Relaxed structures: Mg2Sc3MnS8

One point defect at a time was put into Mg2Sc3MnS8: Sc vacancy; Mg-on-Sc antisite; Cu interstitial. The perfect cell has 28 atoms. Its lattice was held, and the atoms relaxed.

Mg2Sc3MnS8 (R-3m), spin-polarized, relaxed in r2SCAN:
{"group": "R-3m", "cell": {"a": 7.494, "c": 18.226}, "sites": [["Mg", "6c", 0, 0, 0.3748], ["Mn", "3a", 0, 0, 0], ["S", "6c", 0, 0, 0.2422], ["S", "18h", 0.0262, 0.5131, 0.7497], ["Sc", "9d", 0, 0.5, 0.5]]}

A neutral Sc vacancy in Mg2Sc3MnS8 (R-3m), 28-atom cell, spin-polarized, relaxed in r2SCAN:
{"group": "C2/m", "cell": {"a": 12.98, "b": 7.494, "c": 12.898, "beta": 109.6}, "sites": [["Mg", "4i", 0.0661, 0, 0.6973], ["Mg", "4i", 0.0721, 0.5, 0.1917], ["Mn", "4i", 0.2495, 0, 0.2467], ["S", "4i", 0.1301, 0.5, 0.3895], ["S", "4i", 0.1322, 0, 0.8918], ["S", "4i", 0.1346, 0.5, 0.8699], ["S", "4i", 0.1394, 0, 0.3695], ["S", "8j", 0.1322, 0.2717, 0.6271], ["S", "8j", 0.1432, 0.2241, 0.1357], ["Sc", "2d", 0, 0.5, 0.5], ["Sc", "4e", 0.25, 0.25, 0], ["Sc", "4f", 0.25, 0.25, 0.5]]}

A neutral Sc vacancy in Mg2Sc3MnS8 (R-3m), 28-atom cell, spin-polarized, relaxed in PBEsol:
{"group": "C2/m", "cell": {"a": 12.864, "b": 7.427, "c": 12.76, "beta": 109.64}, "sites": [["Mg", "4i", 0.069, 0, 0.7024], ["Mg", "4i", 0.0705, 0.5, 0.191], ["Mn", "4i", 0.2485, 0, 0.2465], ["S", "4i", 0.1254, 0, 0.8987], ["S", "4i", 0.1303, 0.5, 0.3899], ["S", "4i", 0.1357, 0.5, 0.8684], ["S", "4i", 0.1401, 0, 0.3671], ["S", "8j", 0.1333, 0.2741, 0.6289], ["S", "8j", 0.1465, 0.2227, 0.1393], ["Sc", "2d", 0, 0.5, 0.5], ["Sc", "4e", 0.25, 0.25, 0], ["Sc", "4f", 0.25, 0.25, 0.5]]}

A neutral Mg-on-Sc antisite in Mg2Sc3MnS8 (R-3m), 28-atom cell, spin-polarized, relaxed in r2SCAN:
{"group": "C2/m", "cell": {"a": 12.98, "b": 7.494, "c": 12.898, "beta": 109.6}, "sites": [["Mg", "2a", 0, 0, 0], ["Mg", "4i", 0.0656, 0, 0.6942], ["Mg", "4i", 0.0676, 0.5, 0.1893], ["Mn", "4i", 0.2492, 0, 0.248], ["S", "4i", 0.1293, 0.5, 0.3882], ["S", "4i", 0.1301, 0, 0.8897], ["S", "4i", 0.1358, 0.5, 0.8727], ["S", "4i", 0.1374, 0, 0.3735], ["S", "8j", 0.1332, 0.2721, 0.6278], ["S", "8j", 0.135, 0.2256, 0.1296], ["Sc", "2d", 0, 0.5, 0.5], ["Sc", "4e", 0.25, 0.25, 0], ["Sc", "4f", 0.25, 0.25, 0.5]]}

A neutral Mg-on-Sc antisite in Mg2Sc3MnS8 (R-3m), 28-atom cell, spin-polarized, relaxed in PBEsol:
{"group": "C2/m", "cell": {"a": 12.864, "b": 7.427, "c": 12.76, "beta": 109.64}, "sites": [["Mg", "2a", 0, 0, 0], ["Mg", "4i", 0.0645, 0, 0.6925], ["Mg", "4i", 0.0672, 0.5, 0.1878], ["Mn", "4i", 0.2499, 0, 0.2481], ["S", "4i", 0.1293, 0.5, 0.3881], ["S", "4i", 0.1303, 0, 0.8896], ["S", "4i", 0.137, 0.5, 0.8706], ["S", "4i", 0.1394, 0, 0.3713], ["S", "8j", 0.134, 0.274, 0.6287], ["S", "8j", 0.1368, 0.2233, 0.1313], ["Sc", "2d", 0, 0.5, 0.5], ["Sc", "4e", 0.25, 0.25, 0], ["Sc", "4f", 0.25, 0.25, 0.5]]}

A neutral Cu interstitial in Mg2Sc3MnS8 (R-3m), 28-atom cell, spin-polarized, relaxed in r2SCAN:
{"group": "C2", "cell": {"a": 12.98, "b": 7.494, "c": 12.898, "beta": 109.6}, "sites": [["Cu", "2a", 0, 0.8643, 0], ["Mg", "4c", 0.0643, 0.2502, 0.6862], ["Mg", "4c", 0.0801, 0.733, 0.1996], ["Mn", "4c", 0.2469, 0.2519, 0.2617], ["S", "4c", 0.1156, 0.7512, 0.9001], ["S", "4c", 0.1278, 0.2505, 0.8869], ["S", "4c", 0.1296, 0.7513, 0.3906], ["S", "4c", 0.1313, 0.9814, 0.6246], ["S", "4c", 0.1317, 0.5223, 0.627], ["S", "4c", 0.1331, 0.2531, 0.3833], ["S", "4c", 0.1354, 0.0201, 0.1314], ["S", "4c", 0.1405, 0.4685, 0.1298], ["Sc", "2a", 0, 0.2578, 0], ["Sc", "2b", 0, 0.7514, 0.5], ["Sc", "4c", 0.2483, 0.9986, 0.0001], ["Sc", "4c", 0.2497, 0.0023, 0.4989]]}

A neutral Cu interstitial in Mg2Sc3MnS8 (R-3m), 28-atom cell, spin-polarized, relaxed in PBEsol:
{"group": "C2", "cell": {"a": 12.864, "b": 7.427, "c": 12.76, "beta": 109.64}, "sites": [["Cu", "2a", 0, 0.8684, 0], ["Mg", "4c", 0.0598, 0.2572, 0.6856], ["Mg", "4c", 0.0747, 0.7214, 0.1997], ["Mn", "4c", 0.2434, 0.7555, 0.7446], ["S", "4c", 0.1257, 0.7383, 0.8856], ["S", "4c", 0.1284, 0.2386, 0.8871], ["S", "4c", 0.1296, 0.5303, 0.6263], ["S", "4c", 0.13, 0.7638, 0.3912], ["S", "4c", 0.1319, 0.9918, 0.6251], ["S", "4c", 0.1341, 0.0077, 0.1325], ["S", "4c", 0.1384, 0.463, 0.1263], ["S", "4c", 0.1392, 0.2639, 0.3752], ["Sc", "2a", 0, 0.2462, 0], ["Sc", "2b", 0, 0.7649, 0.5], ["Sc", "4c", 0.2464, 0.9854, 0.0014], ["Sc", "4c", 0.2499, 0.0145, 0.4988]]}
